Orthorhombic BaBi2O4 from first principles

BaBi2O4 was modelled from BaLa2O4 (Cmcm) by replacing La by Bi.

Method
VASP relaxed the cell in PBEsol, with PBE PAW potentials (O, Ba_sv_GW, Bi_d), a 520 eV cutoff, Gaussian smearing of 0.1 eV. A copy was also relaxed with the machine-learned potential MACE-MPA-0 and r2SCAN (VASP).

Computing times, on virtual CPUs of a shared Intel Xeon server
Method | k-points | One run
PBEsol (VASP) | 9×9×3 | 2.6 min on 16 CPUs
r2SCAN (VASP) | 9×9×3 | 5.9 min on 16 CPUs
TASK (VASP) | 9×9×3 | 5.3 min on 8 CPUs
HSE06 (VASP) | 5×5×2 | 1.7 h on 16 CPUs
MACE-MPA-0 | n/a | under 1 s on 1 CPU
One run is the wall time to compute the 14-atom cell from scratch, at fixed geometry with those k-points, plus any analysis of its bands, orbitals and charges, which differs between methods.

A machine-learned potential finds that this structure, once disturbed, distorts and gains at least 51 meV per atom. Spin-orbit coupling is left out of the properties listed below, though the crystal holds Bi.

Structure
data_BaBi2O4
_symmetry_space_group_name_H-M 'Cmcm'
_symmetry_Int_Tables_number 63
_cell_length_a 3.524
_cell_length_b 11.689
_cell_length_c 11.607
_cell_angle_alpha 90
_cell_angle_beta 90
_cell_angle_gamma 90
loop_
_atom_site_label
_atom_site_fract_x
_atom_site_fract_y
_atom_site_fract_z
O1 0 0 0
O2 0 0.5505 0.25
O3 0 0.2626 0.1126
Ba1 0 0.1146 0.75
Bi1 0 0.6319 0.073

Properties
Property | PBEsol | MACE-MPA-0 | r2SCAN
Band gap (eV) | 1.05 | n/a | 1.38
Formation energy (eV/atom) | −1.691 | −1.756 | −1.731
Volume per atom (Å³) | 17.08 | 17.96 | 17.39
Harmonic-mean electron mass (m_e) | n/a | n/a | 0.616
Harmonic-mean hole mass (m_e) | n/a | n/a | 1.33

In PBEsol the gap is indirect; the valence edge is mainly O p and Bi s; the conduction edge is mainly Bi p and O p. TASK in the program VASP disagrees on the band gap, giving 2.01 eV.

Stability
At 0 K, MACE-MPA-0 finds it unstable, with imaginary vibration at the zone centre (down to 134i cm⁻¹).